Relaxed structures: Cs3H2F

Films of Cs3H2F with (110) faces were cut to different thicknesses. Each has the bulk's composition, and bare surfaces. Indices refer to the conventional cell of the ordered crystal (I4/mmm). On the cubic axes of the simpler crystal in which H and F aren't told apart, (110) is of the type {100}. The in-plane lattice was held at the bulk's, and all atoms relaxed.

The (110) surface of Cs3H2F (I4/mmm), 6.1 Å film, relaxed in HSE06 (VASP):
12
Lattice="9.8939 -0.0003 0 -1.9793 5.9373 0 0 0 16.0583" pbc="T T F"
Cs 2.876 0.959 6.431
Cs 5.039 4.978 6.431
H 5.937 1.979 6.535
Cs -0.99 2.969 6.498
H 1.977 3.958 6.535
F 0 0 6.718
F -0.99 2.969 9.34
H 2.967 0.989 9.523
H 4.948 4.948 9.523
Cs 0 0 9.56
Cs 6.029 2.01 9.627
Cs 1.886 3.927 9.627

The (110) surface of Cs3H2F (I4/mmm), 6.1 Å film, relaxed in PBEsol (Quantum ESPRESSO):
12
Lattice="9.6705 0 0 -1.9344 5.8027 0 0 0 16.0583" pbc="T T F"
Cs 2.812 0.938 6.463
Cs -0.967 2.901 6.524
Cs 4.924 4.865 6.463
H 5.796 1.932 6.583
H 1.941 3.871 6.583
F 0 0 6.744
F -0.967 2.901 9.314
Cs 0 0 9.534
H 2.908 0.969 9.475
H 4.828 4.833 9.475
Cs 5.891 1.964 9.595
Cs 1.845 3.839 9.595

The (110) surface of Cs3H2F (I4/mmm), 6.1 Å film, relaxed in r2SCAN (VASP):
12
Lattice="9.8367 0.003 0 -1.9659 5.8971 0 0 0 16.0583" pbc="T T F"
Cs 2.849 0.95 6.433
Cs 5.022 4.95 6.433
H 5.895 1.965 6.53
Cs -0.983 2.949 6.504
H 1.976 3.935 6.53
F 0 0 6.71
F -0.983 2.949 9.349
H 2.959 0.986 9.528
H 4.912 4.914 9.528
Cs 0 0 9.554
Cs 6.005 2.002 9.626
Cs 1.866 3.898 9.626

The (110) surface of Cs3H2F (I4/mmm), 9.2 Å film, relaxed in HSE06 (VASP):
18
Lattice="9.8939 -0.0003 0 -1.9793 5.9373 0 0 0 19.1166" pbc="T T F"
Cs 2.854 0.952 6.353
H 5.947 1.982 6.415
H 1.968 3.955 6.415
Cs 5.06 4.985 6.353
F 0 0 6.626
Cs -0.99 2.969 6.581
Cs 0 0 9.558
H 2.964 0.988 9.558
Cs 5.96 1.987 9.558
F -0.99 2.969 9.558
Cs 1.955 3.95 9.558
H 4.951 4.949 9.558
F 0 0 12.49
Cs -0.99 2.969 12.535
H 5.947 1.982 12.701
H 1.968 3.955 12.701
Cs 2.854 0.952 12.763
Cs 5.06 4.985 12.763

The (110) surface of Cs3H2F (I4/mmm), 9.2 Å film, relaxed in PBEsol (Quantum ESPRESSO):
18
Lattice="9.6705 0 0 -1.9344 5.8027 0 0 0 19.1166" pbc="T T F"
Cs 2.794 0.931 6.436
Cs 4.942 4.871 6.436
H 5.803 1.934 6.491
H 1.934 3.868 6.491
Cs -0.967 2.901 6.642
F 0 0 6.685
Cs 0 0 9.558
H 2.901 0.967 9.558
Cs 5.83 1.943 9.558
F -0.967 2.901 9.558
Cs 1.906 3.859 9.558
H 4.835 4.836 9.558
F 0 0 12.432
Cs -0.967 2.901 12.475
H 5.803 1.934 12.626
H 1.934 3.868 12.626
Cs 2.794 0.931 12.681
Cs 4.942 4.871 12.681

The (110) surface of Cs3H2F (I4/mmm), 9.2 Å film, relaxed in r2SCAN (VASP):
18
Lattice="9.8367 0.003 0 -1.9659 5.8971 0 0 0 19.1166" pbc="T T F"
Cs 2.831 0.944 6.365
H 5.903 1.968 6.412
H 1.968 3.932 6.412
Cs 5.04 4.956 6.365
F 0 0 6.639
Cs -0.983 2.949 6.602
Cs 0 0 9.558
H 2.953 0.984 9.558
Cs 5.941 1.98 9.558
F -0.983 2.949 9.558
Cs 1.93 3.92 9.558
H 4.918 4.916 9.558
F 0 0 12.478
Cs -0.983 2.949 12.515
H 5.903 1.968 12.704
H 1.968 3.932 12.704
Cs 2.831 0.944 12.752
Cs 5.04 4.956 12.752

The (110) surface of Cs3H2F (I4/mmm), 12.2 Å film, relaxed in HSE06 (VASP):
24
Lattice="9.8939 -0.0003 0 -1.9793 5.9373 0 0 0 22.175" pbc="T T F"
Cs 2.852 0.951 6.309
Cs 5.062 4.986 6.309
H 5.951 1.984 6.378
H 1.964 3.953 6.378
Cs -0.99 2.969 6.548
F 0 0 6.662
H 2.966 0.989 9.455
Cs 5.981 1.994 9.506
F -0.99 2.969 9.492
Cs 1.933 3.943 9.506
H 4.948 4.948 9.455
Cs 0 0 9.584
Cs -0.99 2.969 12.591
F 0 0 12.683
Cs 2.923 0.974 12.669
H 5.938 1.979 12.72
H 1.977 3.958 12.72
Cs 4.992 4.963 12.669
F -0.99 2.969 15.513
Cs 0 0 15.627
H 2.954 0.985 15.797
H 4.961 4.952 15.797
Cs 6.052 2.018 15.866
Cs 1.863 3.919 15.866

The (110) surface of Cs3H2F (I4/mmm), 12.2 Å film, relaxed in PBEsol (Quantum ESPRESSO):
24
Lattice="9.6705 0 0 -1.9344 5.8027 0 0 0 22.175" pbc="T T F"
Cs 2.79 0.93 6.422
Cs 4.946 4.872 6.422
H 5.805 1.935 6.495
H 1.931 3.867 6.495
Cs -0.967 2.901 6.643
F 0 0 6.763
H 2.903 0.968 9.486
Cs 5.848 1.95 9.548
F -0.967 2.901 9.517
Cs 1.888 3.853 9.548
H 4.833 4.835 9.486
Cs 0 0 9.622
Cs 2.855 0.952 12.627
Cs -0.967 2.901 12.553
Cs 4.881 4.851 12.627
F 0 0 12.657
H 5.8 1.934 12.689
H 1.936 3.869 12.689
F -0.967 2.901 15.412
Cs 0 0 15.532
H 2.898 0.966 15.68
H 4.838 4.837 15.68
Cs 5.913 1.971 15.753
Cs 1.823 3.832 15.753

The (110) surface of Cs3H2F (I4/mmm), 12.2 Å film, relaxed in r2SCAN (VASP):
24
Lattice="9.8367 0.003 0 -1.9659 5.8971 0 0 0 22.175" pbc="T T F"
Cs 2.826 0.942 6.32
Cs 5.044 4.958 6.32
H 5.906 1.969 6.378
H 1.965 3.931 6.378
Cs -0.983 2.949 6.585
F 0 0 6.694
H 2.956 0.985 9.459
Cs 5.959 1.987 9.513
F -0.983 2.949 9.51
Cs 1.911 3.913 9.513
H 4.915 4.915 9.459
Cs 0 0 9.606
Cs -0.983 2.949 12.569
F 0 0 12.665
Cs 2.894 0.965 12.662
H 5.898 1.966 12.716
H 1.973 3.934 12.716
Cs 4.976 4.935 12.662
F -0.983 2.949 15.481
Cs 0 0 15.589
H 2.948 0.983 15.797
H 4.923 4.917 15.797
Cs 6.027 2.009 15.855
Cs 1.843 3.891 15.855
